Relaxed structures: Li2H4O2BrI

One point defect at a time was put into Li2H4O2BrI: H vacancy (site 1 of 2); I-on-Br antisite; H interstitial. The perfect cell has 40 atoms. Its lattice was held, and the atoms relaxed.

Li2H4O2BrI (Pmm2), relaxed in HSE06 (VASP):
{"group": "Pmm2", "cell": {"a": 4.232, "b": 6.21, "c": 5.45}, "sites": [["Br", "1d", 0.5, 0.5, 0.7627], ["H", "2e", 0.1808, 0, 0.6572], ["H", "2f", 0.181, 0.5, 0.3639], ["I", "1c", 0.5, 0, 0.2648], ["Li", "2g", 0, 0.2577, 0.9987], ["O", "1a", 0, 0, 0.769], ["O", "1b", 0, 0.5, 0.2533]]}

Li2H4O2BrI (Pmm2), relaxed in r2SCAN (VASP):
{"group": "Pmm2", "cell": {"a": 4.196, "b": 6.152, "c": 5.424}, "sites": [["Br", "1d", 0.5, 0.5, 0.7623], ["H", "2e", 0.1826, 0, 0.6545], ["H", "2f", 0.1829, 0.5, 0.3668], ["I", "1c", 0.5, 0, 0.2639], ["Li", "2g", 0, 0.2576, 0.999], ["O", "1a", 0, 0, 0.7677], ["O", "1b", 0, 0.5, 0.2548]]}

Li2H4O2BrI (Pmm2), relaxed in vdW-DF2 (VASP):
{"group": "Pmm2", "cell": {"a": 4.314, "b": 6.306, "c": 5.532}, "sites": [["Br", "1d", 0.5, 0.5, 0.7611], ["H", "2e", 0.1792, 0, 0.661], ["H", "2f", 0.1794, 0.5, 0.3601], ["I", "1c", 0.5, 0, 0.2675], ["Li", "2g", 0, 0.2582, 0.9979], ["O", "1a", 0, 0, 0.773], ["O", "1b", 0, 0.5, 0.2495]]}

Li2H4O2BrI (Pmm2), relaxed in LDA (SIESTA):
{"group": "Pmm2", "cell": {"a": 4.091, "b": 5.999, "c": 5.167}, "sites": [["Br", "1d", 0.5, 0.5, 0.7491], ["H", "2e", 0.1915, 0, 0.6407], ["H", "2f", 0.1917, 0.5, 0.3848], ["I", "1c", 0.5, 0, 0.2654], ["Li", "2g", 0, 0.2589, 0.9987], ["O", "1a", 0, 0, 0.7649], ["O", "1b", 0, 0.5, 0.2618]]}

A neutral H vacancy (site 1 of 2) in Li2H4O2BrI (Pmm2), 40-atom cell, spin-polarized, relaxed in HSE06 (VASP):
39
Lattice="8.4641 0 0 -4.2321 -6.2101 -5.4497 4.2321 6.2101 -5.4497" pbc="T T T"
O 8.118 0 -10.28
O 4.198 0 -9.587
H 7.516 0 -9.519
H 3.394 0 -9.028
H 4.925 0 -8.929
H 3.497 -3.267 -7.362
H -0.772 -3.125 -7.401
H 0.76 -3.068 -7.384
H 5.003 -3.005 -7.397
H 5.003 3.005 -7.397
H 7.692 3.125 -7.401
H 9.224 3.068 -7.384
H 3.497 3.267 -7.362
I 1.994 0 -6.968
I 6.332 0 -6.905
O -0.012 -3.107 -6.792
O 4.26 -3.119 -6.775
O 4.26 3.119 -6.775
O 8.452 3.107 -6.792
Li 3.929 -1.546 -5.541
Li 3.929 1.546 -5.541
Li -0.024 -1.566 -5.449
Li 8.44 1.566 -5.449
Li -0.006 -4.535 -5.303
Li 4.62 -4.538 -5.339
Li 4.62 4.538 -5.339
Li 8.459 4.535 -5.303
O 4.211 0 -4.27
O 0.032 0 -4.152
Br -2.064 -3.044 -4.074
Br 2.047 -3.037 -4.132
Br 6.401 3.044 -4.074
Br 10.512 3.037 -4.132
H 5.109 0 -3.911
H 0.845 0 -3.612
H 3.619 0 -3.487
H 7.786 0 -3.486
I 2.281 0 -1.453
I 6.413 0 -1.271

A neutral H vacancy (site 1 of 2) in Li2H4O2BrI (Pmm2), 40-atom cell, spin-polarized, relaxed in PBEsol (VASP):
39
Lattice="8.365 0 0 -4.1825 -6.1492 -5.2983 4.1825 6.1492 -5.2983" pbc="T T T"
O 7.985 0 -9.915
O 4.147 0 -9.319
H 7.379 0 -9.132
H 3.336 0 -8.731
H 4.892 0 -8.65
H -0.781 -3.091 -7.262
H 4.974 -3.039 -7.28
H 4.974 3.039 -7.28
H 7.584 3.091 -7.262
H 3.428 -3.185 -7.238
H 0.773 -3.065 -7.249
H 9.138 3.065 -7.249
H 3.428 3.185 -7.238
I 1.991 0 -6.779
I 6.282 0 -6.73
O -0.009 -3.083 -6.636
O 4.215 -3.089 -6.636
O 4.215 3.089 -6.636
O 8.356 3.083 -6.636
Li 4.014 -1.518 -5.395
Li 4.014 1.518 -5.395
Li 0.004 -1.55 -5.307
Li 8.369 1.55 -5.307
Li -0.005 -4.503 -5.184
Li 4.463 -4.46 -5.162
Li 4.463 4.46 -5.162
Li 8.36 4.503 -5.184
O 4.189 0 -4.098
Br 2.062 -3.023 -3.979
O 0.032 0 -4.017
Br 2.062 3.023 -3.979
Br 6.306 -2.977 -3.928
Br 6.306 2.977 -3.928
H 5.056 0 -3.628
H 0.839 0 -3.431
H 3.515 0 -3.356
H 7.656 0 -3.356
I 2.201 0 -1.393
I 6.308 0 -1.249

A neutral H vacancy (site 1 of 2) in Li2H4O2BrI (Pmm2), 40-atom cell, spin-polarized, relaxed in vdW-DF2 (VASP):
39
Lattice="8.6277 0 0 -4.3139 -6.3064 -5.5316 4.3139 6.3064 -5.5316" pbc="T T T"
O 8.409 0 -10.348
O 4.304 0 -9.78
H 7.806 0 -9.574
H 3.486 0 -9.22
H 5.033 0 -9.105
H -0.766 -3.228 -7.515
H 0.776 -3.091 -7.475
H 9.404 3.091 -7.475
H 7.861 3.228 -7.515
H 3.609 -3.38 -7.439
H 5.101 -2.977 -7.401
H 5.101 2.977 -7.401
H 3.609 3.38 -7.439
I 1.975 0 -7.162
I 6.431 0 -7.039
O -0.011 -3.161 -6.885
O 8.617 3.161 -6.885
O 4.336 -3.165 -6.807
O 4.336 3.165 -6.807
Li -0.163 -1.589 -5.558
Li 3.788 -1.606 -5.603
Li 3.788 1.606 -5.603
Li 8.465 1.589 -5.558
Li 0.062 -4.585 -5.37
Li 4.762 -4.617 -5.365
Li 4.762 4.617 -5.365
Li 8.69 4.585 -5.37
O 4.246 0 -4.418
O 0.011 0 -4.268
Br 2.09 -3.096 -4.179
H 5.195 0 -4.172
Br 10.718 3.096 -4.179
Br -2.063 -3.082 -4.12
Br 6.564 3.082 -4.12
H 0.85 0 -3.745
H 3.746 0 -3.557
H 7.944 0 -3.567
I 2.341 0 -1.521
I 6.54 0 -1.347

A neutral H vacancy (site 1 of 2) in Li2H4O2BrI (Pmm2), 40-atom cell, spin-polarized, relaxed in LDA (SIESTA):
39
Lattice="8.1828 0 0 -4.0914 -5.9985 -5.1673 4.0914 5.9985 -5.1673" pbc="T T T"
O 7.805 0 -9.608
O 4.06 0 -9.099
H 7.187 0 -8.815
H 3.239 0 -8.498
H 4.811 0 -8.417
H 3.328 -3.108 -7.096
H -0.786 -3.015 -7.126
H 0.783 -2.997 -7.112
H 4.891 -2.997 -7.14
H 4.891 2.997 -7.14
H 7.397 3.015 -7.126
H 8.966 2.997 -7.112
H 3.328 3.108 -7.096
I 1.936 0 -6.652
I 6.149 0 -6.576
O -0.007 -3.011 -6.484
O 4.124 -3.026 -6.481
O 4.124 3.026 -6.481
O 8.176 3.011 -6.484
Li 3.969 -1.486 -5.266
Li 3.969 1.486 -5.266
Li 0.012 -1.522 -5.171
Li 8.195 1.522 -5.171
Li -0.001 -4.397 -5.067
Li 8.182 4.397 -5.067
Li 4.337 -4.344 -5.007
Li 4.337 4.344 -5.007
O 4.102 0 -3.987
Br 2.033 -2.948 -3.856
O 0.032 0 -3.919
Br 2.033 2.948 -3.856
Br 6.167 -2.872 -3.811
Br 6.167 2.872 -3.811
H 4.964 0 -3.48
H 0.842 0 -3.313
H 3.402 0 -3.25
H 7.464 0 -3.249
I 2.129 0 -1.359
I 6.163 0 -1.242

A neutral I-on-Br antisite in Li2H4O2BrI (Pmm2), 40-atom cell, relaxed in HSE06 (VASP):
{"group": "Imm2", "cell": {"a": 8.464, "b": 12.42, "c": 10.899}, "sites": [["Br", "2a", 0, 0, 0.1289], ["Br", "2a", 0, 0, 0.6337], ["Br", "2b", 0, 0.5, 0.6305], ["H", "4c", 0.1562, 0, 0.4262], ["H", "4c", 0.1576, 0, 0.9397], ["H", "4c", 0.1616, 0.5, 0.4318], ["H", "4c", 0.1627, 0.5, 0.926], ["H", "8e", 0.1584, 0.2506, 0.577], ["H", "8e", 0.161, 0.254, 0.0814], ["I", "2b", 0, 0.5, 0.1285], ["I", "4d", 0, 0.2486, 0.3822], ["I", "4d", 0, 0.251, 0.8833], ["Li", "8e", 0.2342, 0.1225, 0.7541], ["Li", "8e", 0.2491, 0.1212, 0.2465], ["O", "4c", 0.2442, 0, 0.8805], ["O", "4c", 0.2464, 0, 0.3708], ["O", "8e", 0.2466, 0.2498, 0.635]]}

A neutral I-on-Br antisite in Li2H4O2BrI (Pmm2), 40-atom cell, relaxed in PBEsol (VASP):
{"group": "Imm2", "cell": {"a": 8.365, "b": 12.298, "c": 10.597}, "sites": [["Br", "2a", 0, 0, 0.1263], ["Br", "2a", 0, 0, 0.628], ["Br", "2b", 0, 0.5, 0.6268], ["H", "4c", 0.1529, 0, 0.4332], ["H", "4c", 0.1547, 0, 0.945], ["H", "4c", 0.1596, 0.5, 0.4384], ["H", "4c", 0.1614, 0.5, 0.9318], ["H", "8e", 0.1555, 0.2501, 0.5723], ["H", "8e", 0.159, 0.2538, 0.0758], ["I", "2b", 0, 0.5, 0.127], ["I", "4d", 0, 0.2495, 0.3816], ["I", "4d", 0, 0.2518, 0.8837], ["Li", "8e", 0.2364, 0.1223, 0.7543], ["Li", "8e", 0.2487, 0.1211, 0.2467], ["O", "4c", 0.2444, 0, 0.8831], ["O", "4c", 0.2448, 0, 0.3738], ["O", "8e", 0.2467, 0.2495, 0.6333]]}

A neutral I-on-Br antisite in Li2H4O2BrI (Pmm2), 40-atom cell, relaxed in r2SCAN (VASP):
{"group": "Imm2", "cell": {"a": 8.392, "b": 12.304, "c": 10.848}, "sites": [["Br", "2a", 0, 0, 0.1293], ["Br", "2a", 0, 0, 0.6327], ["Br", "2b", 0, 0.5, 0.6312], ["H", "4c", 0.1543, 0, 0.429], ["H", "4c", 0.157, 0, 0.9398], ["H", "4c", 0.1603, 0.5, 0.4335], ["H", "4c", 0.1629, 0.5, 0.9282], ["H", "8e", 0.1579, 0.2511, 0.5761], ["H", "8e", 0.1596, 0.2525, 0.0792], ["I", "2b", 0, 0.5, 0.1282], ["I", "4d", 0, 0.249, 0.3823], ["I", "4d", 0, 0.2507, 0.8823], ["Li", "8e", 0.2367, 0.1226, 0.7534], ["Li", "8e", 0.2487, 0.1206, 0.2473], ["O", "4c", 0.2451, 0, 0.3726], ["O", "4c", 0.2452, 0, 0.8807], ["O", "8e", 0.2478, 0.2505, 0.6342]]}

A neutral I-on-Br antisite in Li2H4O2BrI (Pmm2), 40-atom cell, relaxed in vdW-DF2 (VASP):
{"group": "Imm2", "cell": {"a": 8.628, "b": 12.613, "c": 11.063}, "sites": [["Br", "2a", 0, 0, 0.8703], ["Br", "2b", 0, 0.5, 0.3716], ["Br", "2b", 0, 0.5, 0.8676], ["H", "4c", 0.1565, 0.5, 0.0761], ["H", "4c", 0.159, 0.5, 0.5623], ["H", "4c", 0.1619, 0, 0.0706], ["H", "4c", 0.164, 0, 0.5752], ["H", "8e", 0.1594, 0.2489, 0.9209], ["H", "8e", 0.1616, 0.2467, 0.4165], ["I", "2a", 0, 0, 0.3727], ["I", "4d", 0, 0.2502, 0.6156], ["I", "4d", 0, 0.252, 0.1156], ["Li", "8e", 0.2326, 0.3775, 0.7464], ["Li", "8e", 0.249, 0.3793, 0.254], ["O", "4c", 0.2445, 0.5, 0.6217], ["O", "4c", 0.2465, 0.5, 0.1311], ["O", "8e", 0.2469, 0.2498, 0.8628]]}

A neutral I-on-Br antisite in Li2H4O2BrI (Pmm2), 40-atom cell, relaxed in LDA (SIESTA):
{"group": "Imm2", "cell": {"a": 8.183, "b": 11.997, "c": 10.335}, "sites": [["Br", "2a", 0, 0, 0.8761], ["Br", "2b", 0, 0.5, 0.3754], ["Br", "2b", 0, 0.5, 0.8755], ["H", "4c", 0.1493, 0.5, 0.0628], ["H", "4c", 0.1515, 0.5, 0.5514], ["H", "4c", 0.1569, 0, 0.0577], ["H", "4c", 0.1591, 0, 0.5648], ["H", "8e", 0.1522, 0.25, 0.9305], ["H", "8e", 0.1564, 0.2466, 0.4275], ["I", "2a", 0, 0, 0.3742], ["I", "4d", 0, 0.2481, 0.6154], ["I", "4d", 0, 0.25, 0.1178], ["Li", "8e", 0.2371, 0.3779, 0.7458], ["Li", "8e", 0.2486, 0.3792, 0.2536], ["O", "4c", 0.2438, 0.5, 0.1254], ["O", "4c", 0.2443, 0.5, 0.616], ["O", "8e", 0.2466, 0.2505, 0.8669]]}
